Relaxed structures: NbW5Mo

Biaxial strain was applied to NbW5Mo in the (001) plane. Positive strain is tensile. Indices refer to the conventional cell of the ordered crystal (Fmm2). The atoms and the rest of the lattice relaxed, so that the only stress is the imposed one.

NbW5Mo (Fmm2), relaxed in PBEsol:
{"group": "Fmm2", "cell": {"a": 3.16, "b": 4.474, "c": 31.399}, "sites": [["Mo", "4a", 0, 0, 0.286], ["Nb", "4a", 0, 0, 0.5715], ["W", "4a", 0, 0, 0.1451], ["W", "4a", 0, 0, 0.4274], ["W", "4a", 0, 0, 0.7156], ["W", "4a", 0, 0, 0.8566], ["W", "4a", 0, 0, 0.9979]]}

NbW5Mo (Fmm2), relaxed in HSE06:
{"group": "Fmm2", "cell": {"a": 3.172, "b": 4.493, "c": 31.447}, "sites": [["Mo", "4a", 0, 0, 0.2861], ["Nb", "4a", 0, 0, 0.5715], ["W", "4a", 0, 0, 0.1454], ["W", "4a", 0, 0, 0.4271], ["W", "4a", 0, 0, 0.7159], ["W", "4a", 0, 0, 0.8564], ["W", "4a", 0, 0, 0.9976]]}

NbW5Mo (Fmm2), +0.75% biaxial strain in the (001) plane, relaxed in r2SCAN:
{"group": "Fmm2", "cell": {"a": 3.202, "b": 4.532, "c": 31.365}, "sites": [["Mo", "4a", 0, 0, 0.714], ["Nb", "4a", 0, 0, 0.4285], ["W", "4a", 0, 0, 0.0023], ["W", "4a", 0, 0, 0.1433], ["W", "4a", 0, 0, 0.2845], ["W", "4a", 0, 0, 0.5727], ["W", "4a", 0, 0, 0.8547]]}

NbW5Mo (Fmm2), +0.75% biaxial strain in the (001) plane, relaxed in PBEsol:
{"group": "Fmm2", "cell": {"a": 3.184, "b": 4.508, "c": 31.199}, "sites": [["Mo", "4a", 0, 0, 0.7141], ["Nb", "4a", 0, 0, 0.4285], ["W", "4a", 0, 0, 0.0021], ["W", "4a", 0, 0, 0.1434], ["W", "4a", 0, 0, 0.2844], ["W", "4a", 0, 0, 0.5726], ["W", "4a", 0, 0, 0.8549]]}

NbW5Mo (Fmm2), +0.75% biaxial strain in the (001) plane, relaxed in HSE06:
{"group": "Fmm2", "cell": {"a": 3.196, "b": 4.526, "c": 31.253}, "sites": [["Mo", "4a", 0, 0, 0.7139], ["Nb", "4a", 0, 0, 0.4285], ["W", "4a", 0, 0, 0.0024], ["W", "4a", 0, 0, 0.1436], ["W", "4a", 0, 0, 0.2841], ["W", "4a", 0, 0, 0.5729], ["W", "4a", 0, 0, 0.8546]]}

NbW5Mo (Fmm2), +1.5% biaxial strain in the (001) plane, relaxed in r2SCAN:
{"group": "Fmm2", "cell": {"a": 3.226, "b": 4.565, "c": 31.168}, "sites": [["Mo", "4a", 0, 0, 0.286], ["Nb", "4a", 0, 0, 0.5715], ["W", "4a", 0, 0, 0.1453], ["W", "4a", 0, 0, 0.4273], ["W", "4a", 0, 0, 0.7155], ["W", "4a", 0, 0, 0.8567], ["W", "4a", 0, 0, 0.9977]]}

NbW5Mo (Fmm2), +1.5% biaxial strain in the (001) plane, relaxed in PBEsol:
{"group": "Fmm2", "cell": {"a": 3.208, "b": 4.541, "c": 31.0}, "sites": [["Mo", "4a", 0, 0, 0.2859], ["Nb", "4a", 0, 0, 0.5715], ["W", "4a", 0, 0, 0.1451], ["W", "4a", 0, 0, 0.4274], ["W", "4a", 0, 0, 0.7155], ["W", "4a", 0, 0, 0.8566], ["W", "4a", 0, 0, 0.998]]}

NbW5Mo (Fmm2), +1.5% biaxial strain in the (001) plane, relaxed in HSE06:
{"group": "Fmm2", "cell": {"a": 3.219, "b": 4.56, "c": 31.05}, "sites": [["Mo", "4a", 0, 0, 0.714], ["Nb", "4a", 0, 0, 0.4285], ["W", "4a", 0, 0, 0.0023], ["W", "4a", 0, 0, 0.1436], ["W", "4a", 0, 0, 0.2841], ["W", "4a", 0, 0, 0.5729], ["W", "4a", 0, 0, 0.8546]]}

NbW5Mo (Fmm2), +2.25% biaxial strain in the (001) plane, relaxed in r2SCAN:
{"group": "Fmm2", "cell": {"a": 3.249, "b": 4.599, "c": 30.969}, "sites": [["Mo", "4a", 0, 0, 0.286], ["Nb", "4a", 0, 0, 0.5715], ["W", "4a", 0, 0, 0.1453], ["W", "4a", 0, 0, 0.4274], ["W", "4a", 0, 0, 0.7155], ["W", "4a", 0, 0, 0.8567], ["W", "4a", 0, 0, 0.9978]]}

NbW5Mo (Fmm2), +2.25% biaxial strain in the (001) plane, relaxed in PBEsol:
{"group": "Fmm2", "cell": {"a": 3.231, "b": 4.575, "c": 30.797}, "sites": [["Mo", "4a", 0, 0, 0.2859], ["Nb", "4a", 0, 0, 0.5715], ["W", "4a", 0, 0, 0.1451], ["W", "4a", 0, 0, 0.4274], ["W", "4a", 0, 0, 0.7155], ["W", "4a", 0, 0, 0.8566], ["W", "4a", 0, 0, 0.998]]}

NbW5Mo (Fmm2), +2.25% biaxial strain in the (001) plane, relaxed in HSE06:
{"group": "Fmm2", "cell": {"a": 3.243, "b": 4.594, "c": 30.832}, "sites": [["Mo", "4a", 0, 0, 0.286], ["Nb", "4a", 0, 0, 0.5715], ["W", "4a", 0, 0, 0.1453], ["W", "4a", 0, 0, 0.4272], ["W", "4a", 0, 0, 0.7158], ["W", "4a", 0, 0, 0.8564], ["W", "4a", 0, 0, 0.9978]]}

NbW5Mo (Fmm2), +2.25% biaxial strain in the (001) plane, other dimensions held, relaxed in r2SCAN:
{"group": "Fmm2", "cell": {"a": 3.249, "b": 4.599, "c": 31.565}, "sites": [["Mo", "4a", 0, 0, 0.286], ["Nb", "4a", 0, 0, 0.5714], ["W", "4a", 0, 0, 0.1455], ["W", "4a", 0, 0, 0.4272], ["W", "4a", 0, 0, 0.7156], ["W", "4a", 0, 0, 0.8567], ["W", "4a", 0, 0, 0.9975]]}

NbW5Mo (Fmm2), +2.25% biaxial strain in the (001) plane, other dimensions held, relaxed in PBEsol:
{"group": "Fmm2", "cell": {"a": 3.231, "b": 4.575, "c": 31.398}, "sites": [["Mo", "4a", 0, 0, 0.286], ["Nb", "4a", 0, 0, 0.5715], ["W", "4a", 0, 0, 0.1453], ["W", "4a", 0, 0, 0.4273], ["W", "4a", 0, 0, 0.7156], ["W", "4a", 0, 0, 0.8566], ["W", "4a", 0, 0, 0.9977]]}

NbW5Mo (Fmm2), +2.25% biaxial strain in the (001) plane, other dimensions held, relaxed in HSE06:
{"group": "Fmm2", "cell": {"a": 3.243, "b": 4.594, "c": 31.448}, "sites": [["Mo", "4a", 0, 0, 0.2861], ["Nb", "4a", 0, 0, 0.5715], ["W", "4a", 0, 0, 0.1456], ["W", "4a", 0, 0, 0.427], ["W", "4a", 0, 0, 0.716], ["W", "4a", 0, 0, 0.8564], ["W", "4a", 0, 0, 0.9974]]}
